BaSrCdF6 (Imm2)

BaSrCdF6 was built from Ba2CaF6 (Immm) by replacing 50% of the Ba by Sr in an ordered pattern, then replacing Ca by Cd.

How was it computed?
The geometry is from r2SCAN (our DFT code, 500 eV cutoff) under symmetry constraints. Single-point runs followed with G0W0@r2SCAN (VASP). Values from PBEsol (our DFT code) follow a separate relaxation.

Computing times, on virtual CPUs of a shared AMD EPYC server
Method | k-points | One run
r2SCAN (our DFT code) | 6×6×6 | 1.7 min on 1 CPU
PBEsol (our DFT code) | 6×6×6 | 51 s on 1 CPU
r2SCAN+rVV10 (VASP) | 6×6×6 | not given
HSE06 (our DFT code) | 4×4×4 | 78 s on 1 CPU
DD-RSH-CAM (our DFT code) | 4×4×4 | 2.1 min on 1 CPU
G0W0@r2SCAN (VASP) | 4×4×4 | not given
evGW0@r2SCAN (VASP) | 3×3×3 | not given
G0W0+BSE (VASP) | 5×5×5 | not given
One run is the wall time to compute the 9-atom cell from scratch, at fixed geometry with those k-points, plus any analysis of its bands, orbitals and charges, which differs between methods. One run of DD-RSH-CAM (our DFT code) leaves out the run for its permittivity. The time of a method with +BSE in its name includes its semilocal bands and screening, but not the run whose gap it borrows.

The G0W0@r2SCAN gap is rough, as its basis and k-mesh aren't fully converged.

Where are the atoms?
The crystal is orthorhombic, Imm2 (No. 44), with a = 4.114 Å, b = 5.838 Å, c = 12.140 Å. Its sites are F 4d (0, 0.274, 0.5059), 4d (0, 0.225, 0.8408), 4d (0, 0.251, 0.1534); Cd 2a (0, 0, 0.0019); Sr 2a (0, 0, 0.6626); Ba 2a (0, 0, 0.3354).

What does the calculation predict?
Property | r2SCAN | G0W0@r2SCAN | PBEsol
Band gap (eV) | 5.49 | 7.95 | 4.72
Formation energy (eV/atom) | −3.595 | n/a | −3.305
Volume per atom (Å³) | 16.20 | n/a | 15.95
Mean static permittivity | 8.7 | n/a | 9.7
Bulk modulus (GPa) | n/a | n/a | 77

In r2SCAN the gap is indirect; the valence edge is mainly F p. The self-consistent evGW0@r2SCAN in the program VASP gives a band gap of 8.44 eV. The hybrid DD-RSH-CAM in our DFT code disagrees on the band gap, giving 10.71 eV. GLLB-SC in the program GPAW has no result, as it didn't converge within the allowed steps. Excitons were added by the Bethe-Salpeter equation (G0W0+BSE, in VASP), on PBEsol bands moved rigidly to the gap of G0W0@r2SCAN. In tests, such excitons' binding energies lay up to 35% above those of published calculations. The ions are held still. In a polar crystal their screening weakens the real binding, at times severalfold if it is well under 1 eV. The equation's k-mesh and limited bands can put its refractive index 5% off, or 10% near the absorption edge. Too narrow a borrowed gap puts the excitons too low by as much, and an index too high. In G0W0+BSE, the lowest direct exciton's binding energy is 1.59 eV, the lowest bright exciton's energy is 6.84 eV and the mean refractive index at 589 nm is 1.56. The binding energy counts from the smallest direct gap, and that exciton is dark or weak.

What is known of its stability?
At 0 K, r2SCAN finds no imaginary vibration at the zone centre, though the machine-learned potential PET-MAD-S 1.6 finds almost no stiffness against one strain.